Nb2Co4AlGa (P4/mmm)

Nb2Co4AlGa was modelled from NbCo2Ga (Fm-3m) by making a 1 + 1 superlattice of Ga and Al (001) planes.

Method
PBEsol: plane-wave DFT (VASP), gave the structure
r2SCAN+SOC: meta-GGA DFT (VASP), at the PBEsol geometry

Computing times, on virtual CPUs of a shared Intel Xeon server
Method | k-points | One run
PBEsol (VASP) | 9×9×6 | not given
r2SCAN+SOC (VASP) | 9×9×6 | not given
MS1 (VASP) | 9×9×6 | not given
SCAN (GPAW) | 9×9×6 | 6.9 min on 8 CPUs
PBEsol+DMFT (w2dynamics) | 8×8×6 | not given
One run is the wall time to compute the 8-atom cell from scratch, at fixed geometry with those k-points, plus any analysis of its bands, orbitals and charges, which differs between methods. DMFT's k-points and times are for primitive cells, which can have fewer atoms, and one run covers its bands and all the iterations of its loop.

The anisotropy is the energy with the spins across an axis, as a mean over such directions, less that with them along it. Here that axis is the crystal's main axis of symmetry. It is the spin-orbit part alone, with no dipolar or shape energy, for a perfectly ordered crystal at 0 K, from the magnetic force theorem on a finer k-mesh than the one listed (in the first method, 16×16×11). In tests on 17 metals, PBEsol gave the measured sign for 16, but came within a factor of two for only 10. Bulk Nb2Co4AlGa (1 + 1 superlattice) was computed with parallel spins. At its relaxed geometry under PBEsol, one antiparallel start ends about 75 meV per magnetic atom higher, and no other order was tried.

Structure
The crystal is tetragonal (P4/mmm). Its primitive cell in JSON:
{"lattice_angstrom": [[4.1589, 0.0, 0.0], [0.0, 4.1589, 0.0], [0.0, 0.0, 5.8905]], "species": ["Co", "Co", "Co", "Co", "Al", "Ga", "Nb", "Nb"], "fractional": [[0.5, 0.0, 0.2485], [0.0, 0.5, 0.7515], [0.0, 0.5, 0.2485], [0.5, 0.0, 0.7515], [0.5, 0.5, 0.0], [0.0, 0.0, 0.5], [0.0, 0.0, 0.0], [0.5, 0.5, 0.5]]}

Stability
At 0 K, the machine-learned potential MACE-MPA-0 finds no imaginary vibration in a supercell of 64 atoms.

Properties
Method | Formation energy (eV/atom) | Spin moment per atom (μB) | Volume per atom (Å³) | Magnetocrystalline anisotropy per volume (positive for an easy axis), in MJ/m³
PBEsol | −0.403 | 0.50 | 12.74 | 0.01
r2SCAN+SOC | n/a | 0.50 | n/a | n/a

It has no band gap in PBEsol, and the states at the Fermi level are mainly Co d and Nb d. SCAN in the program GPAW disagrees on the formation energy, giving −0.527 eV/atom. Dynamical mean-field theory (PBEsol+DMFT in w2dynamics; U = 7.3 eV and J = 0.88 eV on Co d; U = 3 eV and J = 0.48 eV on Nb d) describes the paramagnet at 600 K. Such results depend on U and J. The paramagnet is a metal whose quasiparticles are damped, so its mass enhancement is rough. It has a mass enhancement of 2.0 and no large unscreened d moment.